Relaxed structures: ScPd2Ag

In ScPd2Ag, one Ag atom in 8 was replaced by Li, Cu or Cd. All runs used one cell of 32 atoms, in which the atoms and the lattice relaxed.

ScPd2Ag (P4/mmm), relaxed in vdW-DF3-opt1 (Quantum ESPRESSO):
{"group": "P4/mmm", "cell": {"a": 4.105, "c": 3.796}, "sites": [["Ag", "1c", 0.5, 0.5, 0], ["Pd", "2e", 0, 0.5, 0.5], ["Sc", "1a", 0, 0, 0]]}

ScPd2Ag (P4/mmm), relaxed in HSE06 (our DFT code):
{"group": "P4/mmm", "cell": {"a": 4.153, "c": 3.793}, "sites": [["Ag", "1c", 0.5, 0.5, 0], ["Pd", "2e", 0, 0.5, 0.5], ["Sc", "1a", 0, 0, 0]]}

Li substituting for Ag in ScPd2Ag (P4/mmm), 1 in 8, relaxed in r2SCAN (our DFT code):
{"group": "I4/mmm", "cell": {"a": 8.277, "c": 15.096}, "sites": [["Ag", "2a", 0, 0, 0], ["Ag", "4c", 0, 0.5, 0], ["Ag", "4d", 0, 0.5, 0.25], ["Ag", "4e", 0, 0, 0.2516], ["Li", "2b", 0, 0, 0.5], ["Pd", "16n", 0, 0.2479, 0.3774], ["Pd", "16n", 0, 0.2498, 0.1252], ["Sc", "8f", 0.25, 0.25, 0.25], ["Sc", "8h", 0.2494, 0.2494, 0]]}

Li substituting for Ag in ScPd2Ag (P4/mmm), 1 in 8, relaxed in PBEsol (our DFT code):
{"group": "I4/mmm", "cell": {"a": 8.184, "c": 15.055}, "sites": [["Ag", "2a", 0, 0, 0], ["Ag", "4c", 0, 0.5, 0], ["Ag", "4d", 0, 0.5, 0.25], ["Ag", "4e", 0, 0, 0.2513], ["Li", "2b", 0, 0, 0.5], ["Pd", "16n", 0, 0.2481, 0.3772], ["Pd", "16n", 0, 0.2499, 0.1252], ["Sc", "8f", 0.25, 0.25, 0.25], ["Sc", "8h", 0.2495, 0.2495, 0]]}

Li substituting for Ag in ScPd2Ag (P4/mmm), 1 in 8, relaxed in vdW-DF3-opt1 (Quantum ESPRESSO):
{"group": "I4/mmm", "cell": {"a": 8.218, "c": 15.076}, "sites": [["Ag", "2a", 0, 0, 0], ["Ag", "4c", 0, 0.5, 0], ["Ag", "4d", 0, 0.5, 0.25], ["Ag", "4e", 0, 0, 0.2515], ["Li", "2b", 0, 0, 0.5], ["Pd", "16n", 0, 0.2478, 0.3776], ["Pd", "16n", 0, 0.2498, 0.1253], ["Sc", "8f", 0.25, 0.25, 0.25], ["Sc", "8h", 0.2493, 0.2493, 0]]}

Li substituting for Ag in ScPd2Ag (P4/mmm), 1 in 8, relaxed in HSE06 (our DFT code):
{"group": "I4/mmm", "cell": {"a": 8.315, "c": 15.062}, "sites": [["Ag", "2a", 0, 0, 0], ["Ag", "4c", 0, 0.5, 0], ["Ag", "4d", 0, 0.5, 0.25], ["Ag", "4e", 0, 0, 0.2515], ["Li", "2b", 0, 0, 0.5], ["Pd", "16n", 0, 0.2476, 0.3777], ["Pd", "16n", 0, 0.2498, 0.1252], ["Sc", "8f", 0.25, 0.25, 0.25], ["Sc", "8h", 0.2491, 0.2491, 0]]}

Cu substituting for Ag in ScPd2Ag (P4/mmm), 1 in 8, relaxed in r2SCAN (our DFT code):
{"group": "I4/mmm", "cell": {"a": 8.243, "c": 15.149}, "sites": [["Ag", "2a", 0, 0, 0], ["Ag", "4c", 0, 0.5, 0], ["Ag", "4d", 0, 0.5, 0.25], ["Ag", "4e", 0, 0, 0.2495], ["Cu", "2b", 0, 0, 0.5], ["Pd", "16n", 0, 0.2459, 0.3772], ["Pd", "16n", 0, 0.2505, 0.1248], ["Sc", "8f", 0.25, 0.25, 0.25], ["Sc", "8h", 0.247, 0.247, 0.5]]}

Cu substituting for Ag in ScPd2Ag (P4/mmm), 1 in 8, relaxed in PBEsol (our DFT code):
{"group": "I4/mmm", "cell": {"a": 8.152, "c": 15.104}, "sites": [["Ag", "2a", 0, 0, 0], ["Ag", "4c", 0, 0.5, 0], ["Ag", "4d", 0, 0.5, 0.25], ["Ag", "4e", 0, 0, 0.2496], ["Cu", "2b", 0, 0, 0.5], ["Pd", "16n", 0, 0.2463, 0.3771], ["Pd", "16n", 0, 0.2504, 0.1248], ["Sc", "8f", 0.25, 0.25, 0.25], ["Sc", "8h", 0.2473, 0.2473, 0.5]]}

Cu substituting for Ag in ScPd2Ag (P4/mmm), 1 in 8, relaxed in vdW-DF3-opt1 (Quantum ESPRESSO):
{"group": "I4/mmm", "cell": {"a": 8.185, "c": 15.132}, "sites": [["Ag", "2b", 0, 0, 0.5], ["Ag", "4c", 0, 0.5, 0], ["Ag", "4d", 0, 0.5, 0.25], ["Ag", "4e", 0, 0, 0.2504], ["Cu", "2a", 0, 0, 0], ["Pd", "16n", 0, 0.2462, 0.1229], ["Pd", "16n", 0, 0.2504, 0.3752], ["Sc", "8f", 0.25, 0.25, 0.25], ["Sc", "8h", 0.2472, 0.2472, 0]]}

Cu substituting for Ag in ScPd2Ag (P4/mmm), 1 in 8, relaxed in HSE06 (our DFT code):
{"group": "I4/mmm", "cell": {"a": 8.282, "c": 15.12}, "sites": [["Ag", "2a", 0, 0, 0], ["Ag", "4c", 0, 0.5, 0], ["Ag", "4d", 0, 0.5, 0.25], ["Ag", "4e", 0, 0, 0.2497], ["Cu", "2b", 0, 0, 0.5], ["Pd", "16n", 0, 0.2462, 0.3772], ["Pd", "16n", 0, 0.2504, 0.1248], ["Sc", "8f", 0.25, 0.25, 0.25], ["Sc", "8h", 0.2473, 0.2473, 0.5]]}

Cd substituting for Ag in ScPd2Ag (P4/mmm), 1 in 8, relaxed in r2SCAN (our DFT code):
{"group": "I4/mmm", "cell": {"a": 8.309, "c": 15.182}, "sites": [["Ag", "2a", 0, 0, 0], ["Ag", "4c", 0, 0.5, 0], ["Ag", "4d", 0, 0.5, 0.25], ["Ag", "4e", 0, 0, 0.2514], ["Cd", "2b", 0, 0, 0.5], ["Pd", "16n", 0, 0.2497, 0.1259], ["Pd", "16n", 0, 0.2513, 0.3758], ["Sc", "8f", 0.25, 0.25, 0.25], ["Sc", "8h", 0.2448, 0.2448, 0]]}

Cd substituting for Ag in ScPd2Ag (P4/mmm), 1 in 8, relaxed in PBEsol (our DFT code):
{"group": "I4/mmm", "cell": {"a": 8.211, "c": 15.148}, "sites": [["Ag", "2a", 0, 0, 0], ["Ag", "4c", 0, 0.5, 0], ["Ag", "4d", 0, 0.5, 0.25], ["Ag", "4e", 0, 0, 0.2512], ["Cd", "2b", 0, 0, 0.5], ["Pd", "16n", 0, 0.2498, 0.1257], ["Pd", "16n", 0, 0.2514, 0.3757], ["Sc", "8f", 0.25, 0.25, 0.25], ["Sc", "8h", 0.245, 0.245, 0]]}

Cd substituting for Ag in ScPd2Ag (P4/mmm), 1 in 8, relaxed in vdW-DF3-opt1 (Quantum ESPRESSO):
{"group": "I4/mmm", "cell": {"a": 8.245, "c": 15.172}, "sites": [["Ag", "2a", 0, 0, 0], ["Ag", "4c", 0, 0.5, 0], ["Ag", "4d", 0, 0.5, 0.25], ["Ag", "4e", 0, 0, 0.2512], ["Cd", "2b", 0, 0, 0.5], ["Pd", "16n", 0, 0.2497, 0.1258], ["Pd", "16n", 0, 0.2514, 0.3757], ["Sc", "8f", 0.25, 0.25, 0.25], ["Sc", "8h", 0.245, 0.245, 0]]}

Cd substituting for Ag in ScPd2Ag (P4/mmm), 1 in 8, relaxed in HSE06 (our DFT code):
{"group": "I4/mmm", "cell": {"a": 8.347, "c": 15.151}, "sites": [["Ag", "2a", 0, 0, 0], ["Ag", "4c", 0, 0.5, 0], ["Ag", "4d", 0, 0.5, 0.25], ["Ag", "4e", 0, 0, 0.2512], ["Cd", "2b", 0, 0, 0.5], ["Pd", "16n", 0, 0.2498, 0.1259], ["Pd", "16n", 0, 0.2509, 0.3759], ["Sc", "8f", 0.25, 0.25, 0.25], ["Sc", "8h", 0.2445, 0.2445, 0]]}
